Relaxed structures: HgZnSe2

Films of HgZnSe2 with (11-20) faces were cut to different thicknesses. Each has the bulk's composition, and bare surfaces. Indices refer to the conventional cell of the ordered crystal (R3m). On the cubic axes of the simpler crystal in which Zn and Hg aren't told apart, (11-20) is of the type {110}. The in-plane lattice was held at the bulk's, and all atoms relaxed.

The (11-20) surface of HgZnSe2 (R3m), 4.2 Å film, relaxed in PBE (GPAW):
8
Lattice="7.3827 0 0 -2.4214 6.9112 0 0 0 15.114" pbc="T T F"
Se 5.856 0.92 6.18
Se 1.191 4.504 6.434
Hg -1.051 3.317 7.22
Zn 1.475 6.809 7.196
Zn 2.686 3.354 7.918
Hg -2.261 6.773 7.894
Se 2.402 1.048 8.68
Se 4.645 4.375 8.934

The (11-20) surface of HgZnSe2 (R3m), 6.3 Å film, relaxed in PBE (GPAW):
12
Lattice="7.3827 0 0 -2.4214 6.9112 0 0 0 17.228" pbc="T T F"
Se 5.972 0.772 6.227
Se 1.373 4.453 6.466
Hg -0.932 3.278 6.815
Zn 1.433 6.821 7.031
Hg 7.085 0.104 8.614
Se 2.362 1.039 8.614
Zn 2.347 3.626 8.614
Se 4.734 4.323 8.614
Zn 1.433 6.821 10.197
Hg -0.932 3.278 10.413
Se 1.373 4.453 10.762
Se 5.972 0.772 11.001

The (11-20) surface of HgZnSe2 (R3m), 8.5 Å film, relaxed in PBE (GPAW):
16
Lattice="7.3827 0 0 -2.4214 6.9112 0 0 0 19.342" pbc="T T F"
Se 5.931 0.832 6.101
Se 1.34 4.427 6.501
Hg -0.979 3.271 6.993
Zn 1.518 6.784 7.11
Hg 7.334 0.012 8.202
Zn 2.398 3.552 8.534
Se 2.454 0.994 8.676
Se 4.752 4.317 8.781
Se 5.962 0.861 10.561
Se 1.243 4.45 10.666
Zn 3.609 0.096 10.808
Hg 6.124 3.468 11.14
Zn 2.729 3.328 12.232
Hg -2.19 6.727 12.349
Se 2.551 0.972 12.841
Se 4.72 4.288 13.241
